Computed properties of Sn2C3Si7 (Cm)

Sn2C3Si7 was built from Sn2Ge3Si7 (Cm; itself made from Si by substitution) by replacing Ge by C.

How was it computed?
Structure relaxed by PBE in the program VASP.

Computing times, on virtual CPUs of a shared server
Method | k-points | One run
PBE (VASP) | 9×9×3 | 4.4 min on 6 CPUs
One run is the wall time to compute the 12-atom cell from scratch, at fixed geometry with those k-points, plus any analysis of its bands, orbitals and charges, which differs between methods.

An atom moved by 1.5 Å as the cell relaxed, so its bonds may not be those that it was built with. The cell's proportions changed by 77% as it relaxed. A machine-learned potential finds that this structure, once disturbed, distorts and gains at least 23 meV per atom. The formation energy's elemental references include diamond-cubic C.

Where are the atoms?
The crystal is monoclinic (Cm). Its primitive cell in POSCAR format:
Sn2C3Si7
1.0
8.0527 -1.4265 -0.8754
8.0527 1.4265 -0.8754
-7.3524 0 9.1528
Si C Sn
7 3 2
Direct
0.5392 0.5392 0.5403
0.1248 0.1248 0.7821
0.6746 0.6746 0.5139
0.5107 0.5107 0.8718
0.7616 0.7616 0.0455
0.8419 0.8419 0.5559
0.3358 0.3358 0.3872
0.9952 0.9952 0.7588
0.1832 0.1832 0.1738
0.6607 0.6607 0.0863
0.0454 0.0454 0.2022
0.3268 0.3268 0.8322

What does the calculation predict?
Formation energy (eV/atom): PBE gives 0.433
Volume per atom (Å³): PBE gives 15.99

It has no band gap in PBE. The machine-learned potential SevenNet-l3i5 has no result, as it relaxes the crystal to another structure.

What is known of its stability?
In PBE it is unstable against its elements.